Relaxed structures: MgPd4Sb

One point defect at a time was put into MgPd4Sb: Mg vacancy; Pd-on-Mg antisite; Sb-on-Pd antisite (next to 2 Mg, 7 Pd and 3 Sb). The perfect cell has 36 atoms. Its lattice was held, and the atoms relaxed.

MgPd4Sb (C2/m), relaxed in PBEsol:
{"group": "C2/m", "cell": {"a": 4.591, "b": 9.048, "c": 4.62, "beta": 99.64}, "sites": [["Mg", "2a", 0, 0, 0], ["Pd", "4g", 0, 0.3401, 0], ["Pd", "4h", 0, 0.16, 0.5], ["Sb", "2d", 0, 0.5, 0.5]]}

A neutral Mg vacancy in MgPd4Sb (C2/m), 36-atom cell, relaxed in PBEsol:
{"group": "C2/m", "cell": {"a": 15.246, "b": 9.048, "c": 9.239, "beta": 117.05}, "sites": [["Mg", "2c", 0, 0, 0.5], ["Mg", "4i", 0.1679, 0.5, 0.1676], ["Mg", "4i", 0.1689, 0.5, 0.6698], ["Pd", "4g", 0, 0.3422, 0], ["Pd", "4h", 0, 0.3388, 0.5], ["Pd", "8j", 0, 0.1598, 0.2457], ["Pd", "8j", 0.1624, 0.1593, 0.1654], ["Pd", "8j", 0.167, 0.34, 0.418], ["Pd", "8j", 0.1677, 0.1601, 0.6717], ["Pd", "8j", 0.1682, 0.3411, 0.9197], ["Sb", "4i", 0.0004, 0.5, 0.7491], ["Sb", "4i", 0.1609, 0, 0.9217], ["Sb", "4i", 0.1652, 0, 0.4167]]}

A neutral Pd-on-Mg antisite in MgPd4Sb (C2/m), 36-atom cell, relaxed in PBEsol:
{"group": "C2/m", "cell": {"a": 15.246, "b": 9.048, "c": 9.239, "beta": 117.05}, "sites": [["Mg", "2c", 0, 0, 0.5], ["Mg", "4i", 0.1669, 0.5, 0.6696], ["Mg", "4i", 0.1676, 0.5, 0.1688], ["Pd", "2a", 0, 0, 0], ["Pd", "4g", 0, 0.3385, 0], ["Pd", "4h", 0, 0.3396, 0.5], ["Pd", "8j", 0.001, 0.1609, 0.2527], ["Pd", "8j", 0.1667, 0.3403, 0.4201], ["Pd", "8j", 0.1669, 0.1598, 0.6716], ["Pd", "8j", 0.167, 0.3401, 0.9207], ["Pd", "8j", 0.168, 0.1612, 0.1728], ["Sb", "4i", 0.0005, 0.5, 0.7501], ["Sb", "4i", 0.1628, 0, 0.9232], ["Sb", "4i", 0.1669, 0, 0.4203]]}

A neutral Sb-on-Pd antisite (next to 2 Mg, 7 Pd and 3 Sb) in MgPd4Sb (C2/m), 36-atom cell, relaxed in PBEsol:
36
Lattice="6.1715 4.524 4.4748 -6.1715 4.524 -4.4748 -1.4286 0 9.1279" pbc="T T T"
Sb -4.233 4.844 -2.223
Mg -2.31 4.465 -0.007
Mg 0.015 8.989 0.037
Pd -4.627 3.077 0.087
Pd -4.572 6.012 0.062
Pd -0.019 5.957 0.143
Pd -2.569 5.936 2.229
Pd -0.416 1.526 2.288
Pd -2.85 2.999 2.318
Pd 1.938 3.228 2.252
Sb -0.542 4.256 2.342
Sb -4.948 4.659 2.341
Sb 1.938 6.238 2.252
Pd -0.352 7.682 2.366
Pd 3.895 5.957 4.362
Pd 3.87 3.099 4.529
Pd -0.696 5.908 4.514
Pd -2.948 7.548 4.452
Mg -0.719 0.05 4.596
Pd -5.268 3.077 4.596
Mg 1.539 4.431 4.584
Mg -3.004 4.574 4.561
Pd -5.323 6.012 4.621
Pd -0.776 3.024 4.705
Sb 3.532 4.576 6.741
Pd 1.224 3.005 6.816
Pd -3.372 3.158 6.792
Pd 1.224 5.846 6.816
Pd -0.874 7.523 6.84
Pd -1.155 1.412 6.929
Sb -1.084 4.576 6.892
Pd -3.308 6.05 6.87
Mg 0.909 4.431 9.048
Pd -1.422 3.099 9.103
Pd 3.144 5.908 9.118
Sb 2.989 4.256 11.291
